Relaxed structures from a DFT study of interstitial Pd in ZrO2 (Pca21)

They can include metastable forms and reference structures, such as a clean host or a free molecule. Learned potentials proposed many of the starting structures, and made any amorphous part.

A periodic cell (O64PdZr32, charge +2), relaxed in r2SCAN:
97
Lattice="10.5722 0 0 5.2861 -10.1442 0 5.2861 0 -10.1948" pbc="T T T"
Zr 10.651 -8.969 -10.166
Zr 16.32 -8.912 -10.189
Zr 8.04 -1.322 -10.129
Pd 13.757 -8.73 -9.935
O 14.837 -10.044 -8.963
O 19.958 -9.98 -8.883
O 17.282 -5.27 -8.929
O 11.991 -5.238 -8.93
O 9.358 -4.882 -8.924
O 14.629 -4.907 -8.922
O 12.118 -0.153 -8.897
O 6.702 -0.273 -8.814
O 13.807 -7.35 -8.453
O 16.61 -7.942 -8.365
O 8.64 -7.269 -8.401
O 6.01 -2.911 -8.387
O 11.3 -2.867 -8.403
O 8.652 -2.233 -8.36
O 13.938 -2.228 -8.375
O 11.235 -7.986 -8.348
Zr 10.39 -6.267 -7.651
Zr 15.708 -6.265 -7.666
Zr 18.394 -8.956 -7.592
Zr 7.761 -3.926 -7.64
Zr 13.039 -3.885 -7.628
Zr 5.11 -1.234 -7.632
Zr 10.442 -1.228 -7.608
Zr 12.89 -8.999 -7.425
O 14.376 -10.016 -6.371
O 6.482 -5.301 -6.388
O 11.779 -5.285 -6.375
O 9.134 -4.916 -6.37
O 14.429 -4.914 -6.389
O 11.761 -0.194 -6.365
O 9.113 -10.002 -6.318
O 6.42 -0.199 -6.283
O 9.817 -7.307 -5.853
O 15.069 -7.328 -5.933
O 7.188 -7.977 -5.788
O 7.198 -2.913 -5.829
O 12.473 -2.902 -5.837
O 4.542 -2.239 -5.826
O 9.843 -2.223 -5.821
O 12.421 -7.956 -5.734
Zr 15.975 -8.979 -5.135
Zr 8.081 -6.276 -5.097
Zr 13.373 -6.244 -5.102
Zr 5.428 -3.918 -5.123
Zr 10.707 -3.919 -5.097
Zr 8.063 -1.233 -5.07
Zr 13.355 -1.237 -5.086
Zr 10.649 -8.97 -5.012
O 9.314 -9.993 -3.761
O 14.629 -9.972 -3.823
O 6.685 -5.272 -3.836
O 11.978 -5.282 -3.833
O 9.325 -4.902 -3.826
O 14.62 -4.9 -3.841
O 6.693 -0.212 -3.799
O 11.954 -0.227 -3.836
O 5.971 -7.957 -3.324
O 8.658 -7.3 -3.298
O 13.94 -7.276 -3.314
O 5.986 -2.876 -3.304
O 11.272 -2.897 -3.282
O 3.349 -2.214 -3.275
O 8.64 -2.184 -3.262
O 11.272 -7.989 -3.216
Zr 7.691 -8.983 -2.671
Zr 13.082 -8.99 -2.596
Zr 5.118 -6.26 -2.565
Zr 7.75 -3.877 -2.603
Zr 13.04 -3.914 -2.585
Zr 10.426 -6.269 -2.547
Zr 5.124 -1.232 -2.537
Zr 10.419 -1.191 -2.53
O 14.415 -9.961 -1.26
O 11.827 -5.255 -1.289
O 6.515 -5.215 -1.302
O 3.885 -4.866 -1.291
O 9.175 -4.794 -1.307
O 6.52 -0.211 -1.269
O 9.003 -9.939 -1.241
O 1.173 -0.114 -1.246
O 7.169 -7.76 -0.85
O 12.623 -7.931 -0.769
O 1.915 -2.902 -0.764
O 4.611 -7.247 -0.737
O 9.979 -7.144 -0.694
O 7.214 -2.885 -0.746
O 4.555 -2.182 -0.733
O 9.895 -2.177 -0.698
Zr 8.087 -6.026 -0.061
Zr 13.412 -6.206 -0.013
Zr 5.44 -3.868 -0.017
Zr 10.748 -3.901 -0.014
Zr 8.111 -1.217 0.001

A periodic cell (O64PdZr32, charge +4), relaxed in r2SCAN:
97
Lattice="10.5722 0 0 5.2861 -10.1442 0 5.2861 0 -10.1948" pbc="T T T"
Zr 10.704 -8.941 -10.123
Zr 16.597 -8.926 -10.053
Zr 8.037 -1.435 -10.139
Zr 13.508 -1.252 -10.132
Pd 13.915 -8.772 -9.97
O 15.125 -10.035 -9.034
O 12.57 -9.908 -9.04
O 12.001 -5.203 -8.883
O 17.313 -5.18 -8.888
O 9.382 -4.862 -8.893
O 14.663 -4.925 -8.905
O 15.066 -0.051 -8.874
O 17.76 -10.133 -8.836
O 13.893 -7.355 -8.564
O 6.217 -2.643 -8.641
O 8.731 -7.338 -8.535
O 11.388 -2.778 -8.466
O 14.051 -2.329 -8.376
O 8.739 -2.225 -8.392
O 11.324 -7.894 -8.304
O 16.731 -7.833 -8.31
Zr 10.377 -6.265 -7.638
Zr 15.728 -6.227 -7.636
Zr 7.794 -3.879 -7.63
Zr 13.033 -3.879 -7.592
Zr 10.471 -1.243 -7.563
Zr 5.152 -1.373 -7.461
Zr 18.49 -8.788 -7.371
Zr 13.025 -8.721 -7.23
O 14.365 -10.055 -6.386
O 14.424 -4.933 -6.352
O 6.444 -0.089 -6.399
O 9.088 -10.091 -6.275
O 6.46 -5.258 -6.342
O 11.737 -5.274 -6.336
O 9.088 -4.932 -6.33
O 11.728 -0.13 -6.338
O 14.804 -7.479 -6.119
O 9.579 -7.473 -6.018
O 7.01 -2.772 -6
O 12.38 -2.861 -5.885
O 9.749 -2.283 -5.886
O 4.433 -2.313 -5.776
O 17.59 -7.875 -5.738
O 12.248 -7.847 -5.628
Zr 15.905 -8.979 -5.11
Zr 10.665 -3.913 -5.07
Zr 8.026 -1.233 -5.105
Zr 10.589 -9.006 -5.02
Zr 8.049 -6.244 -5.03
Zr 13.343 -6.203 -5.043
Zr 5.413 -3.931 -5.045
Zr 13.282 -1.26 -5.037
O 14.573 -9.992 -3.828
O 11.932 -5.307 -3.79
O 6.681 -5.245 -3.788
O 9.334 -4.95 -3.796
O 14.592 -4.913 -3.813
O 6.636 -0.235 -3.841
O 11.894 -0.215 -3.831
O 9.262 -10.005 -3.741
O 13.965 -7.317 -3.372
O 8.633 -2.239 -3.366
O 5.955 -7.955 -3.296
O 8.654 -7.333 -3.305
O 5.997 -2.869 -3.287
O 11.283 -2.869 -3.34
O 3.344 -2.233 -3.267
O 11.227 -8.03 -3.21
Zr 7.656 -9.013 -2.661
Zr 13.065 -9.011 -2.612
Zr 13.015 -3.919 -2.585
Zr 5.102 -6.272 -2.525
Zr 10.42 -6.316 -2.549
Zr 7.77 -3.859 -2.542
Zr 5.118 -1.216 -2.515
Zr 10.386 -1.185 -2.533
O 8.921 -10.032 -1.252
O 6.503 -5.232 -1.261
O 3.863 -4.861 -1.279
O 9.178 -4.92 -1.285
O 14.402 -9.953 -1.227
O 11.76 -5.315 -1.242
O 6.549 -0.231 -1.239
O 1.118 -0.14 -1.242
O 12.652 -7.841 -0.882
O 7.253 -7.82 -0.788
O 12.455 -2.941 -0.849
O 9.847 -2.273 -0.826
O 4.534 -2.209 -0.75
O 4.653 -7.226 -0.733
O 7.241 -2.895 -0.733
O 9.884 -7.437 -0.603
Zr 13.434 -6.173 -0.006
Zr 8.037 -6.007 -0.009
Zr 10.746 -3.905 -0.026
Zr 5.457 -3.847 -0.004

A periodic cell (O64PdZr32), relaxed in r2SCAN:
97
Lattice="10.5722 0 0 5.2861 -10.1442 0 5.2861 0 -10.1948" pbc="T T T"
Zr 10.752 -8.938 -10.175
Zr 8.121 -1.163 -10.159
Pd 13.783 -8.232 -9.528
O 14.803 -10.129 -8.97
O 11.996 -5.27 -8.985
O 14.62 -4.958 -8.978
O 9.359 -4.877 -8.951
O 19.954 -9.956 -8.919
O 17.292 -5.263 -8.947
O 12.083 -0.181 -8.923
O 6.698 -0.267 -8.836
O 16.56 -7.966 -8.364
O 8.628 -7.242 -8.376
O 11.3 -2.903 -8.396
O 8.653 -2.227 -8.359
O 13.944 -2.22 -8.384
O 11.232 -7.975 -8.311
O 5.982 -2.933 -8.346
Zr 18.372 -8.961 -7.651
Zr 10.404 -6.241 -7.678
Zr 7.777 -3.904 -7.67
Zr 13.071 -3.919 -7.68
Zr 5.118 -1.206 -7.654
O 13.883 -7.194 -7.63
Zr 15.718 -6.268 -7.61
Zr 10.457 -1.231 -7.627
Zr 12.907 -8.99 -7.364
O 9.133 -9.973 -6.367
O 6.537 -5.267 -6.393
O 11.825 -5.282 -6.412
O 9.175 -4.886 -6.404
O 14.493 -4.813 -6.388
O 11.8 -0.198 -6.372
O 14.433 -9.978 -6.348
O 6.432 -0.216 -6.274
O 12.505 -2.891 -5.869
O 7.257 -7.977 -5.823
O 9.883 -7.254 -5.838
O 7.243 -2.897 -5.808
O 4.578 -2.189 -5.812
O 9.871 -2.205 -5.8
O 12.473 -8.026 -5.558
O 15.301 -7.156 -5.587
Zr 13.438 -6.259 -5.16
Zr 16.046 -8.967 -5.094
Zr 8.103 -6.253 -5.134
Zr 5.453 -3.894 -5.126
Zr 10.76 -3.911 -5.123
Zr 8.101 -1.209 -5.065
Zr 13.378 -1.213 -5.117
Zr 10.66 -8.948 -5.016
O 6.713 -5.268 -3.86
O 12.017 -5.275 -3.865
O 9.346 -4.874 -3.875
O 9.325 -9.981 -3.815
O 14.659 -9.952 -3.811
O 14.638 -4.879 -3.842
O 6.71 -0.205 -3.793
O 12.004 -0.202 -3.815
O 6.003 -7.988 -3.28
O 8.668 -7.267 -3.33
O 6.009 -2.868 -3.303
O 11.291 -2.886 -3.287
O 3.364 -2.2 -3.291
O 11.243 -8.014 -3.167
O 13.907 -7.235 -3.235
O 8.667 -2.147 -3.246
Zr 7.776 -8.951 -2.587
Zr 13.083 -8.97 -2.575
Zr 5.119 -6.285 -2.6
Zr 10.442 -6.243 -2.589
Zr 13.069 -3.895 -2.576
Zr 7.756 -3.839 -2.644
Zr 5.126 -1.177 -2.558
Zr 10.46 -1.168 -2.532
O 6.481 -5.168 -1.373
O 9.217 -4.751 -1.381
O 9.189 -9.948 -1.303
O 14.479 -9.936 -1.273
O 11.829 -5.25 -1.303
O 3.877 -4.879 -1.298
O 6.567 -0.238 -1.278
O 1.271 -0.136 -1.235
O 7.129 -7.775 -0.92
O 9.925 -7.162 -0.781
O 4.589 -2.186 -0.758
O 12.57 -7.973 -0.72
O 4.598 -7.239 -0.71
O 1.963 -2.873 -0.722
O 7.267 -2.911 -0.72
O 9.93 -2.149 -0.697
Zr 8.044 -5.969 -0.212
Zr 10.866 -8.977 -0.038
Zr 13.395 -6.24 -0.029
Zr 5.425 -3.854 -0.04
Zr 10.785 -3.88 -0.016
Zr 8.136 -1.193 -0.019

A periodic cell (O64PdZr32, charge +1, atomic moments summing to 1 μB), relaxed in r2SCAN:
97
Lattice="10.5722 0 0 5.2861 -10.1442 0 5.2861 0 -10.1948" pbc="T T T"
Zr 10.683 -8.966 -10.173
Zr 16.24 -8.954 -10.189
Zr 8.073 -1.277 -10.144
Pd 13.69 -8.662 -9.94
O 14.791 -10.086 -8.955
O 19.952 -9.973 -8.902
O 17.27 -5.28 -8.927
O 11.978 -5.243 -8.925
O 9.346 -4.894 -8.923
O 14.624 -4.874 -8.927
O 12.094 -0.169 -8.907
O 6.689 -0.291 -8.816
O 11.241 -7.976 -8.359
O 16.59 -7.961 -8.368
O 8.632 -7.268 -8.388
O 5.997 -2.922 -8.374
O 11.295 -2.878 -8.391
O 8.651 -2.253 -8.366
O 13.929 -2.212 -8.366
O 13.845 -7.247 -8.316
Zr 10.391 -6.26 -7.65
Zr 15.688 -6.269 -7.668
Zr 18.382 -8.961 -7.613
Zr 7.751 -3.928 -7.642
Zr 13.045 -3.891 -7.635
Zr 5.114 -1.226 -7.638
Zr 10.434 -1.234 -7.61
Zr 12.924 -8.992 -7.465
O 14.389 -10.006 -6.366
O 6.486 -5.297 -6.373
O 11.781 -5.28 -6.372
O 9.135 -4.911 -6.368
O 14.432 -4.899 -6.376
O 11.772 -0.201 -6.368
O 9.124 -9.996 -6.348
O 6.438 -0.194 -6.294
O 9.829 -7.294 -5.852
O 15.106 -7.302 -5.876
O 7.206 -7.981 -5.803
O 7.205 -2.906 -5.823
O 12.476 -2.901 -5.837
O 4.554 -2.232 -5.822
O 9.846 -2.221 -5.809
O 12.441 -7.953 -5.745
Zr 15.987 -8.979 -5.132
Zr 8.078 -6.275 -5.096
Zr 13.383 -6.248 -5.099
Zr 5.436 -3.917 -5.108
Zr 10.715 -3.921 -5.091
Zr 8.07 -1.224 -5.071
Zr 13.366 -1.228 -5.103
Zr 10.667 -8.963 -5.037
O 9.319 -9.989 -3.81
O 14.635 -9.973 -3.823
O 6.7 -5.278 -3.821
O 11.99 -5.278 -3.828
O 9.334 -4.904 -3.823
O 14.64 -4.913 -3.825
O 6.696 -0.204 -3.802
O 11.969 -0.226 -3.833
O 5.974 -7.966 -3.345
O 8.663 -7.305 -3.304
O 13.935 -7.276 -3.294
O 5.993 -2.881 -3.296
O 11.273 -2.898 -3.275
O 3.354 -2.22 -3.292
O 8.641 -2.183 -3.256
O 11.273 -7.986 -3.227
Zr 7.712 -8.984 -2.645
Zr 13.08 -8.986 -2.585
Zr 7.747 -3.875 -2.586
Zr 13.051 -3.912 -2.573
Zr 5.133 -6.282 -2.548
Zr 10.418 -6.271 -2.547
Zr 5.116 -1.205 -2.549
Zr 10.422 -1.191 -2.541
O 9.096 -9.998 -1.309
O 14.434 -9.96 -1.267
O 11.812 -5.258 -1.284
O 6.491 -5.193 -1.292
O 3.867 -4.884 -1.283
O 9.162 -4.817 -1.3
O 6.54 -0.225 -1.274
O 1.199 -0.128 -1.252
O 7.074 -7.716 -0.939
O 12.578 -7.95 -0.759
O 1.923 -2.895 -0.755
O 4.566 -7.264 -0.73
O 9.95 -7.164 -0.697
O 7.224 -2.888 -0.726
O 4.563 -2.204 -0.749
O 9.895 -2.178 -0.706
Zr 13.39 -6.229 -0.013
Zr 8.068 -6.055 -0.041
Zr 5.426 -3.871 -0.01
Zr 10.746 -3.896 -0.011
Zr 8.115 -1.211 -0.003

A periodic cell (O64PdZr32, charge +3, atomic moments summing to 0.9 μB), relaxed in r2SCAN:
97
Lattice="10.5722 0 0 5.2861 -10.1442 0 5.2861 0 -10.1948" pbc="T T T"
Zr 10.658 -8.956 -10.154
Zr 16.372 -8.959 -10.162
Zr 13.426 -1.243 -10.187
Zr 8.045 -1.369 -10.147
Pd 13.777 -8.735 -9.944
O 14.903 -10.015 -8.976
O 20.038 -10.018 -8.865
O 11.982 -5.219 -8.912
O 17.284 -5.238 -8.921
O 9.356 -4.88 -8.921
O 14.636 -4.899 -8.923
O 6.913 -0.064 -8.9
O 12.186 -0.138 -8.889
O 13.811 -7.324 -8.479
O 6.083 -2.799 -8.483
O 16.645 -7.924 -8.363
O 8.654 -7.28 -8.419
O 11.316 -2.847 -8.409
O 8.682 -2.233 -8.382
O 13.965 -2.239 -8.364
O 11.246 -7.948 -8.327
Zr 15.717 -6.261 -7.672
Zr 18.417 -8.935 -7.563
Zr 10.387 -6.26 -7.64
Zr 7.772 -3.912 -7.644
Zr 13.04 -3.876 -7.619
Zr 5.125 -1.25 -7.59
Zr 10.444 -1.226 -7.603
Zr 12.948 -8.895 -7.352
O 14.379 -10.028 -6.368
O 6.476 -5.296 -6.384
O 11.778 -5.281 -6.363
O 9.118 -4.91 -6.364
O 14.439 -4.915 -6.388
O 11.758 -0.19 -6.361
O 9.109 -10.005 -6.299
O 6.429 -0.167 -6.323
O 15 -7.372 -5.993
O 9.786 -7.312 -5.855
O 7.164 -2.888 -5.868
O 7.161 -7.967 -5.783
O 12.463 -2.905 -5.831
O 4.529 -2.244 -5.838
O 9.829 -2.233 -5.838
O 12.382 -7.931 -5.672
Zr 15.962 -8.981 -5.132
Zr 8.067 -6.27 -5.088
Zr 13.37 -6.223 -5.09
Zr 5.426 -3.924 -5.115
Zr 10.692 -3.918 -5.095
Zr 8.055 -1.235 -5.077
Zr 13.337 -1.238 -5.081
Zr 10.625 -8.973 -5.011
O 9.292 -10.001 -3.756
O 14.615 -9.975 -3.824
O 6.677 -5.263 -3.831
O 11.95 -5.304 -3.822
O 9.32 -4.916 -3.827
O 14.607 -4.902 -3.844
O 6.674 -0.215 -3.816
O 11.937 -0.23 -3.843
O 5.963 -7.955 -3.324
O 8.646 -7.304 -3.287
O 13.935 -7.28 -3.321
O 5.989 -2.877 -3.307
O 11.264 -2.902 -3.288
O 3.35 -2.23 -3.281
O 8.63 -2.197 -3.282
O 11.242 -8.012 -3.184
Zr 7.675 -8.994 -2.671
Zr 13.078 -8.996 -2.603
Zr 5.102 -6.261 -2.562
Zr 10.406 -6.276 -2.575
Zr 7.752 -3.88 -2.591
Zr 13.024 -3.924 -2.595
Zr 5.127 -1.233 -2.547
Zr 10.407 -1.189 -2.54
O 11.779 -5.309 -1.271
O 6.493 -5.224 -1.295
O 3.862 -4.872 -1.293
O 9.176 -4.852 -1.311
O 6.543 -0.245 -1.271
O 1.155 -0.118 -1.258
O 8.988 -9.96 -1.245
O 14.412 -9.96 -1.248
O 12.619 -7.924 -0.783
O 7.174 -7.775 -0.828
O 12.485 -2.936 -0.795
O 4.613 -7.246 -0.739
O 7.233 -2.915 -0.73
O 4.56 -2.184 -0.742
O 9.886 -2.204 -0.736
O 9.878 -7.262 -0.613
Zr 13.409 -6.207 -0.007
Zr 8.046 -6.005 -0.036
Zr 5.433 -3.867 -0.008
Zr 10.742 -3.907 -0.026

A periodic cell (O64PdZr32, charge +3, atomic moments summing to 0.9 μB), relaxed in r2SCAN:
97
Lattice="10.5722 0 0 5.2861 -10.1442 0 5.2861 0 -10.1948" pbc="T T T"
Zr 11.119 -8.96 -10.165
Zr 8.151 -1.266 -10.184
Zr 15.962 -8.98 -10.145
Zr 13.343 -1.407 -10.144
Pd 19.081 -8.788 -9.946
O 20.254 -10.069 -9.022
O 14.808 -10.064 -8.851
O 12.003 -5.247 -8.916
O 17.277 -5.246 -8.912
O 9.358 -4.918 -8.922
O 14.645 -4.894 -8.918
O 6.953 -0.129 -8.888
O 12.287 -0.02 -8.923
O 8.558 -7.337 -8.483
O 11.4 -2.776 -8.531
O 11.37 -7.934 -8.37
O 13.957 -7.313 -8.44
O 6.046 -2.86 -8.43
O 8.693 -2.279 -8.372
O 13.979 -2.256 -8.384
O 16.554 -7.953 -8.307
Zr 10.43 -6.283 -7.673
Zr 15.668 -6.274 -7.643
Zr 7.752 -3.905 -7.62
Zr 13.06 -3.928 -7.643
Zr 5.168 -1.253 -7.607
Zr 10.409 -1.298 -7.56
Zr 13.144 -8.944 -7.545
Zr 18.247 -8.859 -7.322
O 9.092 -10.053 -6.393
O 6.488 -5.307 -6.36
O 11.758 -5.313 -6.378
O 9.151 -4.936 -6.38
O 14.397 -4.93 -6.358
O 6.466 -0.205 -6.361
O 14.384 -10.043 -6.292
O 11.716 -0.166 -6.345
O 9.68 -7.415 -6.013
O 15.049 -7.353 -5.875
O 7.16 -2.919 -5.853
O 12.417 -2.884 -5.901
O 4.529 -2.263 -5.852
O 12.427 -7.974 -5.793
O 9.798 -2.277 -5.832
O 7.087 -7.95 -5.636
Zr 10.672 -9 -5.14
Zr 13.351 -6.292 -5.082
Zr 8.086 -6.234 -5.075
Zr 10.714 -3.951 -5.1
Zr 5.402 -3.938 -5.092
Zr 8.036 -1.267 -5.075
Zr 13.338 -1.251 -5.099
Zr 15.9 -9.003 -5.011
O 9.319 -9.995 -3.837
O 14.57 -10.025 -3.761
O 6.662 -5.326 -3.817
O 11.965 -5.283 -3.826
O 9.323 -4.93 -3.836
O 14.611 -4.945 -3.821
O 6.644 -0.248 -3.843
O 11.952 -0.246 -3.828
O 11.249 -7.978 -3.33
O 8.654 -7.303 -3.32
O 13.925 -7.332 -3.293
O 5.985 -2.914 -3.307
O 11.272 -2.902 -3.303
O 8.634 -2.256 -3.289
O 3.344 -2.228 -3.314
O 5.949 -8.045 -3.181
Zr 12.961 -9.023 -2.67
Zr 7.789 -9.022 -2.615
Zr 5.118 -6.314 -2.56
Zr 10.398 -6.293 -2.551
Zr 7.74 -3.947 -2.594
Zr 13.041 -3.897 -2.588
Zr 5.113 -1.21 -2.546
Zr 10.405 -1.247 -2.541
O 14.266 -10.016 -1.27
O 6.499 -5.327 -1.27
O 11.796 -5.252 -1.288
O 3.892 -4.877 -1.302
O 9.155 -4.896 -1.291
O 1.256 -0.259 -1.268
O 6.431 -0.146 -1.258
O 9.125 -9.976 -1.245
O 7.35 -7.934 -0.804
O 12.474 -7.813 -0.814
O 7.193 -2.955 -0.814
O 4.589 -2.238 -0.765
O 9.839 -2.226 -0.753
O 9.916 -7.259 -0.727
O 1.943 -2.925 -0.744
O 4.601 -7.301 -0.64
Zr 8.13 -6.222 -0.008
Zr 13.347 -6.038 -0.036
Zr 5.461 -3.927 -0.033
Zr 10.731 -3.893 -0.013

A periodic cell (O64PdZr32), relaxed in r2SCAN:
97
Lattice="10.5722 0 0 5.2861 -10.1442 0 5.2861 0 -10.1948" pbc="T T T"
Zr 10.72 -8.978 -10.175
Zr 8.099 -1.216 -10.186
Pd 13.573 -8.572 -9.916
O 14.72 -10.074 -8.955
O 19.915 -9.961 -8.926
O 11.961 -5.253 -8.919
O 17.26 -5.281 -8.923
O 9.332 -4.896 -8.92
O 14.611 -4.86 -8.936
O 12.032 -0.201 -8.93
O 6.645 -0.324 -8.834
O 16.546 -7.986 -8.386
O 8.601 -7.254 -8.358
O 11.28 -2.897 -8.366
O 8.642 -2.248 -8.382
O 13.912 -2.199 -8.356
O 11.202 -7.988 -8.327
O 5.972 -2.942 -8.349
O 13.852 -7.141 -8.113
Zr 18.346 -8.973 -7.653
Zr 10.38 -6.255 -7.645
Zr 15.678 -6.28 -7.649
Zr 7.746 -3.917 -7.649
Zr 13.047 -3.895 -7.631
Zr 5.105 -1.217 -7.647
Zr 10.416 -1.229 -7.634
Zr 12.941 -8.966 -7.504
O 9.129 -9.981 -6.38
O 14.403 -9.991 -6.378
O 6.498 -5.288 -6.359
O 11.785 -5.28 -6.369
O 9.138 -4.901 -6.367
O 14.446 -4.865 -6.356
O 11.782 -0.214 -6.384
O 6.455 -0.187 -6.316
O 7.222 -7.984 -5.837
O 9.851 -7.271 -5.829
O 15.161 -7.268 -5.794
O 7.217 -2.9 -5.82
O 12.493 -2.906 -5.824
O 4.575 -2.213 -5.806
O 9.856 -2.213 -5.811
O 12.471 -7.967 -5.724
Zr 10.686 -8.957 -5.061
Zr 16.01 -8.981 -5.136
Zr 8.076 -6.279 -5.105
Zr 13.405 -6.253 -5.103
Zr 5.444 -3.918 -5.096
Zr 10.729 -3.915 -5.093
Zr 8.081 -1.213 -5.089
Zr 13.377 -1.216 -5.12
O 9.33 -9.994 -3.857
O 14.643 -9.976 -3.834
O 6.723 -5.293 -3.806
O 12.007 -5.28 -3.824
O 9.348 -4.905 -3.825
O 14.665 -4.927 -3.804
O 6.705 -0.206 -3.817
O 11.987 -0.225 -3.833
O 5.984 -7.977 -3.372
O 8.67 -7.313 -3.314
O 13.935 -7.274 -3.262
O 6.01 -2.906 -3.289
O 11.277 -2.906 -3.268
O 3.362 -2.226 -3.301
O 8.645 -2.185 -3.263
O 11.271 -7.995 -3.222
Zr 7.739 -8.985 -2.615
Zr 13.083 -8.986 -2.58
Zr 7.754 -3.877 -2.577
Zr 13.066 -3.912 -2.559
Zr 5.131 -1.197 -2.585
Zr 10.428 -1.194 -2.554
Zr 5.155 -6.316 -2.518
Zr 10.417 -6.274 -2.547
O 9.223 -10.03 -1.377
O 14.466 -9.957 -1.284
O 11.804 -5.267 -1.279
O 6.48 -5.172 -1.28
O 3.856 -4.899 -1.268
O 9.163 -4.833 -1.299
O 1.237 -0.166 -1.269
O 6.572 -0.247 -1.292
O 6.996 -7.69 -1.024
O 4.571 -2.212 -0.758
O 12.541 -7.981 -0.741
O 4.534 -7.274 -0.693
O 9.92 -7.192 -0.708
O 1.933 -2.893 -0.736
O 7.237 -2.897 -0.704
O 9.894 -2.179 -0.712
Zr 10.872 -9.001 -0.039
Zr 13.368 -6.254 -0.008
Zr 8.056 -6.052 -0.029
Zr 5.412 -3.866 -0.003
Zr 10.754 -3.89 -0.009
Zr 8.117 -1.204 -0.017
